Relaxed structures: Na2H8AsPO10

Hydrostatic pressure was applied to Na2H8AsPO10. The atoms and the lattice relaxed at each pressure.

Na2H8AsPO10 (Pm), relaxed in r2SCAN (VASP):
{"group": "Pm", "cell": {"a": 5.374, "b": 6.986, "c": 5.75, "beta": 92.82}, "sites": [["As", "1b", 0.6869, 0.5, 0.4751], ["H", "1a", 0.5522, 0, 0.9509], ["H", "1a", 0.6647, 0, 0.2066], ["H", "1b", 0.3242, 0.5, 0.789], ["H", "1b", 0.4602, 0.5, 0.0354], ["H", "2c", 0.2587, 0.303, 0.4233], ["H", "2c", 0.7352, 0.1875, 0.5879], ["Na", "2c", 0.0089, 0.2466, 0.0034], ["O", "1a", 0.2345, 0, 0.7664], ["O", "1a", 0.5966, 0, 0.5016], ["O", "1a", 0.71, 0, 0.0431], ["O", "1b", 0.2945, 0.5, 0.9565], ["O", "1b", 0.3718, 0.5, 0.4943], ["O", "1b", 0.7743, 0.5, 0.2025], ["O", "2c", 0.2023, 0.1708, 0.3688], ["O", "2c", 0.8042, 0.3145, 0.6461], ["P", "1a", 0.3117, 0, 0.5198]]}

Na2H8AsPO10 (Pm), relaxed in LAK (VASP):
{"group": "Pm", "cell": {"a": 5.331, "b": 7.009, "c": 5.736, "beta": 92.87}, "sites": [["As", "1b", 0.6903, 0.5, 0.4749], ["H", "1a", 0.5525, 0, 0.9505], ["H", "1a", 0.6674, 0, 0.2058], ["H", "1b", 0.3202, 0.5, 0.7887], ["H", "1b", 0.4619, 0.5, 0.0331], ["H", "2c", 0.2508, 0.3005, 0.4207], ["H", "2c", 0.7436, 0.1894, 0.5917], ["Na", "2c", 0.0101, 0.2471, 0.0048], ["O", "1a", 0.2275, 0, 0.7668], ["O", "1a", 0.5937, 0, 0.5015], ["O", "1a", 0.7123, 0, 0.0418], ["O", "1b", 0.2934, 0.5, 0.957], ["O", "1b", 0.3725, 0.5, 0.4932], ["O", "1b", 0.7809, 0.5, 0.2013], ["O", "2c", 0.1946, 0.1698, 0.3669], ["O", "2c", 0.8109, 0.3155, 0.6487], ["P", "1a", 0.3072, 0, 0.5197]]}

Na2H8AsPO10 (Pm), at 3 GPa, relaxed in r2SCAN (VASP):
{"group": "Pm", "cell": {"a": 5.133, "b": 6.901, "c": 5.682, "beta": 92.41}, "sites": [["As", "1b", 0.69, 0.5, 0.4778], ["H", "1a", 0.5363, 0, 0.9484], ["H", "1a", 0.6631, 0, 0.2046], ["H", "1b", 0.3244, 0.5, 0.79], ["H", "1b", 0.4784, 0.5, 0.0347], ["H", "2c", 0.2508, 0.3078, 0.4216], ["H", "2c", 0.7413, 0.1835, 0.5905], ["Na", "2c", 0.0129, 0.2455, 0.0033], ["O", "1a", 0.2277, 0, 0.7669], ["O", "1a", 0.6067, 0, 0.4991], ["O", "1a", 0.7039, 0, 0.0373], ["O", "1b", 0.3021, 0.5, 0.9609], ["O", "1b", 0.3592, 0.5, 0.4949], ["O", "1b", 0.7834, 0.5, 0.2026], ["O", "2c", 0.1967, 0.1721, 0.3649], ["O", "2c", 0.8066, 0.3138, 0.6527], ["P", "1a", 0.3081, 0, 0.5169]]}

Na2H8AsPO10 (Pm), at 3 GPa, relaxed in PBEsol (VASP):
{"group": "Pm", "cell": {"a": 5.151, "b": 6.909, "c": 5.7, "beta": 92.86}, "sites": [["As", "1b", 0.6876, 0.5, 0.4768], ["H", "1a", 0.5353, 0, 0.9461], ["H", "1a", 0.6636, 0, 0.2063], ["H", "1b", 0.3244, 0.5, 0.789], ["H", "1b", 0.4774, 0.5, 0.0392], ["H", "2c", 0.2551, 0.3139, 0.4282], ["H", "2c", 0.7358, 0.178, 0.5827], ["Na", "2c", 0.0125, 0.2449, 0.0025], ["O", "1a", 0.2415, 0, 0.7717], ["O", "1a", 0.6137, 0, 0.4964], ["O", "1a", 0.7052, 0, 0.0376], ["O", "1b", 0.2993, 0.5, 0.9612], ["O", "1b", 0.3533, 0.5, 0.4978], ["O", "1b", 0.7706, 0.5, 0.1978], ["O", "2c", 0.2004, 0.1738, 0.3685], ["O", "2c", 0.8042, 0.3112, 0.6491], ["P", "1a", 0.312, 0, 0.5182]]}

Na2H8AsPO10 (Pm), at 6 GPa, relaxed in r2SCAN (VASP):
{"group": "Pm", "cell": {"a": 4.965, "b": 6.839, "c": 5.63, "beta": 91.85}, "sites": [["As", "1b", 0.6916, 0.5, 0.4805], ["H", "1a", 0.5257, 0, 0.9469], ["H", "1a", 0.6631, 0, 0.203], ["H", "1b", 0.3253, 0.5, 0.7909], ["H", "1b", 0.4922, 0.5, 0.0341], ["H", "2c", 0.2459, 0.3113, 0.4198], ["H", "2c", 0.7444, 0.1807, 0.593], ["Na", "2c", 0.0148, 0.2453, 0.0029], ["O", "1a", 0.2226, 0, 0.7666], ["O", "1a", 0.6153, 0, 0.4963], ["O", "1a", 0.7002, 0, 0.033], ["O", "1b", 0.3086, 0.5, 0.964], ["O", "1b", 0.349, 0.5, 0.4957], ["O", "1b", 0.7913, 0.5, 0.2035], ["O", "2c", 0.1941, 0.1729, 0.3614], ["O", "2c", 0.8053, 0.3132, 0.6585], ["P", "1a", 0.3063, 0, 0.5141]]}

Na2H8AsPO10 (Pm), at 6 GPa, relaxed in PBEsol (VASP):
{"group": "Pm", "cell": {"a": 4.963, "b": 6.854, "c": 5.645, "beta": 92.23}, "sites": [["As", "1b", 0.6906, 0.5, 0.48], ["H", "1a", 0.5242, 0, 0.9442], ["H", "1a", 0.6629, 0, 0.205], ["H", "1b", 0.3252, 0.5, 0.7896], ["H", "1b", 0.4921, 0.5, 0.0385], ["H", "2c", 0.2487, 0.3174, 0.4257], ["H", "2c", 0.7401, 0.1754, 0.5856], ["Na", "2c", 0.0156, 0.244, 0.0023], ["O", "1a", 0.2329, 0, 0.7705], ["O", "1a", 0.6222, 0, 0.4945], ["O", "1a", 0.7014, 0, 0.0333], ["O", "1b", 0.3059, 0.5, 0.9643], ["O", "1b", 0.3426, 0.5, 0.4977], ["O", "1b", 0.7822, 0.5, 0.1996], ["O", "2c", 0.197, 0.1746, 0.3641], ["O", "2c", 0.8032, 0.3109, 0.6562], ["P", "1a", 0.3086, 0, 0.5149]]}

Na2H8AsPO10 (Pm), at 9 GPa, relaxed in r2SCAN (VASP):
{"group": "Pm", "cell": {"a": 4.839, "b": 6.786, "c": 5.585, "beta": 91.31}, "sites": [["As", "1b", 0.6928, 0.5, 0.4829], ["H", "1a", 0.5169, 0, 0.9458], ["H", "1a", 0.663, 0, 0.2017], ["H", "1b", 0.3243, 0.5, 0.7924], ["H", "1b", 0.5016, 0.5, 0.0338], ["H", "2c", 0.243, 0.3143, 0.4181], ["H", "2c", 0.747, 0.1783, 0.5949], ["Na", "2c", 0.016, 0.2444, 0.0027], ["O", "1a", 0.2184, 0, 0.7659], ["O", "1a", 0.623, 0, 0.4941], ["O", "1a", 0.6968, 0, 0.0294], ["O", "1b", 0.3122, 0.5, 0.9672], ["O", "1b", 0.3409, 0.5, 0.4972], ["O", "1b", 0.7968, 0.5, 0.2041], ["O", "2c", 0.1937, 0.1737, 0.358], ["O", "2c", 0.8042, 0.3127, 0.6632], ["P", "1a", 0.3056, 0, 0.5115]]}

Na2H8AsPO10 (Pm), at 9 GPa, relaxed in PBEsol (VASP):
{"group": "Pm", "cell": {"a": 4.824, "b": 6.808, "c": 5.598, "beta": 91.64}, "sites": [["As", "1b", 0.6924, 0.5, 0.4826], ["H", "1a", 0.5157, 0, 0.9427], ["H", "1a", 0.663, 0, 0.2038], ["H", "1b", 0.3247, 0.5, 0.7905], ["H", "1b", 0.5027, 0.5, 0.0379], ["H", "2c", 0.2443, 0.3202, 0.4239], ["H", "2c", 0.7434, 0.1733, 0.5879], ["Na", "2c", 0.0176, 0.2434, 0.0021], ["O", "1a", 0.2267, 0, 0.7694], ["O", "1a", 0.6299, 0, 0.4926], ["O", "1a", 0.6986, 0, 0.0298], ["O", "1b", 0.3102, 0.5, 0.967], ["O", "1b", 0.3339, 0.5, 0.4986], ["O", "1b", 0.7903, 0.5, 0.2008], ["O", "2c", 0.1958, 0.1752, 0.3605], ["O", "2c", 0.8013, 0.3106, 0.6617], ["P", "1a", 0.3069, 0, 0.5121]]}
